Relaxed structures: MgO

Films of MgO with (001) faces were cut to different thicknesses. Each has the bulk's composition, and bare surfaces. The in-plane lattice was held at the bulk's, and all atoms relaxed.

The (001) surface of MgO (Fm-3m), 4.2 Å film, relaxed in r2SCAN (VASP):
4
Lattice="2.9662 0 0 0 2.9662 0 0 0 15.11" pbc="T T F"
O 0 0 6.479
Mg 1.483 1.483 6.532
Mg 0 0 8.578
O 1.483 1.483 8.631

The (001) surface of MgO (Fm-3m), 6.3 Å film, relaxed in r2SCAN (VASP):
6
Lattice="2.9662 0 0 0 2.9662 0 0 0 17.22" pbc="T T F"
O 0 0 6.488
Mg 1.483 1.483 6.531
Mg 0 0 8.61
O 1.483 1.483 8.61
O 0 0 10.732
Mg 1.483 1.483 10.689

The (001) surface of MgO (Fm-3m), 8.4 Å film, relaxed in r2SCAN (VASP):
8
Lattice="2.9662 0 0 0 2.9662 0 0 0 19.33" pbc="T T F"
O 0 0 6.492
Mg 1.483 1.483 6.537
Mg 0 0 8.612
O 1.483 1.483 8.619
O 0 0 10.711
Mg 1.483 1.483 10.718
Mg 0 0 12.793
O 1.483 1.483 12.838

The (001) surface of MgO (Fm-3m), 10.5 Å film, relaxed in r2SCAN (VASP):
10
Lattice="2.9662 0 0 0 2.9662 0 0 0 21.44" pbc="T T F"
O 0 0 6.503
Mg 1.483 1.483 6.548
Mg 0 0 8.62
O 1.483 1.483 8.627
O 0 0 10.72
Mg 1.483 1.483 10.72
Mg 0 0 12.82
O 1.483 1.483 12.812
O 0 0 14.937
Mg 1.483 1.483 14.892
